Relaxed structures: Mg2Ag

In Mg2Ag, one Mg atom in 18 was replaced by Cd, In or Sn. All runs used one cell of 27 atoms, in which the atoms and the lattice relaxed.

Mg2Ag (I4/mmm), relaxed in r2SCAN (VASP) (doubtful: the k-mesh, or the interpolation on it, may be too coarse):
{"group": "I4/mmm", "cell": {"a": 3.375, "c": 10.129}, "sites": [["Ag", "2b", 0, 0, 0.5], ["Mg", "4e", 0, 0, 0.1529]]}

Mg2Ag (I4/mmm), relaxed in PBEsol (VASP) (doubtful: the k-mesh, or the interpolation on it, may be too coarse):
{"group": "I4/mmm", "cell": {"a": 3.366, "c": 10.085}, "sites": [["Ag", "2b", 0, 0, 0.5], ["Mg", "4e", 0, 0, 0.1525]]}

Cd substituting for Mg in Mg2Ag (I4/mmm), 1 in 18, relaxed in r2SCAN (VASP) (doubtful: the k-mesh, or the interpolation on it, may be too coarse):
{"group": "I4mm", "cell": {"a": 10.12, "c": 10.115}, "sites": [["Ag", "2a", 0, 0, 0.8538], ["Ag", "8c", 0.1693, 0.1693, 0.3228], ["Ag", "8d", 0, 0.3329, 0.8377], ["Cd", "2a", 0, 0, 0.4873], ["Mg", "2a", 0, 0, 0.1786], ["Mg", "8c", 0.1607, 0.1607, 0.6832], ["Mg", "8c", 0.1702, 0.1702, 0.9912], ["Mg", "8d", 0, 0.3277, 0.4831], ["Mg", "8d", 0, 0.339, 0.1772]]}

Cd substituting for Mg in Mg2Ag (I4/mmm), 1 in 18, relaxed in PBEsol (VASP) (doubtful: the k-mesh, or the interpolation on it, may be too coarse):
{"group": "I4mm", "cell": {"a": 10.081, "c": 10.077}, "sites": [["Ag", "2a", 0, 0, 0.1399], ["Ag", "8c", 0.1695, 0.1695, 0.6807], ["Ag", "8d", 0, 0.3334, 0.1603], ["Cd", "2a", 0, 0, 0.5161], ["Mg", "2a", 0, 0, 0.823], ["Mg", "8c", 0.1588, 0.1588, 0.3146], ["Mg", "8c", 0.1721, 0.1721, 0.0077], ["Mg", "8d", 0, 0.3248, 0.5184], ["Mg", "8d", 0, 0.3409, 0.8235]]}

In substituting for Mg in Mg2Ag (I4/mmm), 1 in 18, relaxed in r2SCAN (VASP) (doubtful: the k-mesh, or the interpolation on it, may be too coarse):
{"group": "I4mm", "cell": {"a": 10.139, "c": 10.124}, "sites": [["Ag", "2a", 0, 0, 0.8596], ["Ag", "8c", 0.169, 0.169, 0.3205], ["Ag", "8d", 0, 0.3324, 0.8379], ["In", "2a", 0, 0, 0.4847], ["Mg", "2a", 0, 0, 0.1741], ["Mg", "8c", 0.1605, 0.1605, 0.6855], ["Mg", "8c", 0.1715, 0.1715, 0.9917], ["Mg", "8d", 0, 0.3287, 0.4828], ["Mg", "8d", 0, 0.34, 0.177]]}

In substituting for Mg in Mg2Ag (I4/mmm), 1 in 18, relaxed in PBEsol (VASP) (doubtful: the k-mesh, or the interpolation on it, may be too coarse):
{"group": "I4mm", "cell": {"a": 10.111, "c": 10.076}, "sites": [["Ag", "2a", 0, 0, 0.1356], ["Ag", "8c", 0.1689, 0.1689, 0.6824], ["Ag", "8d", 0, 0.3327, 0.1604], ["In", "2a", 0, 0, 0.5181], ["Mg", "2a", 0, 0, 0.8279], ["Mg", "8c", 0.1589, 0.1589, 0.3126], ["Mg", "8c", 0.1733, 0.1733, 0.0074], ["Mg", "8d", 0, 0.3264, 0.5184], ["Mg", "8d", 0, 0.3414, 0.8235]]}

Sn substituting for Mg in Mg2Ag (I4/mmm), 1 in 18, relaxed in r2SCAN (VASP):
{"group": "I4mm", "cell": {"a": 9.992, "c": 10.511}, "sites": [["Ag", "2a", 0, 0, 0.1353], ["Ag", "8c", 0.1675, 0.1675, 0.6843], ["Ag", "8d", 0, 0.3322, 0.1597], ["Mg", "2a", 0, 0, 0.8317], ["Mg", "8c", 0.1596, 0.1596, 0.3099], ["Mg", "8c", 0.1733, 0.1733, 0.0085], ["Mg", "8d", 0, 0.3268, 0.5192], ["Mg", "8d", 0, 0.3415, 0.823], ["Sn", "2a", 0, 0, 0.5143]]}

Sn substituting for Mg in Mg2Ag (I4/mmm), 1 in 18, relaxed in PBEsol (VASP):
{"group": "I4mm", "cell": {"a": 9.957, "c": 10.482}, "sites": [["Ag", "2a", 0, 0, 0.1332], ["Ag", "8c", 0.1672, 0.1672, 0.6856], ["Ag", "8d", 0, 0.3328, 0.1587], ["Mg", "2a", 0, 0, 0.8333], ["Mg", "8c", 0.1588, 0.1588, 0.3085], ["Mg", "8c", 0.1746, 0.1746, 0.0086], ["Mg", "8d", 0, 0.3255, 0.52], ["Mg", "8d", 0, 0.3422, 0.8228], ["Sn", "2a", 0, 0, 0.5169]]}
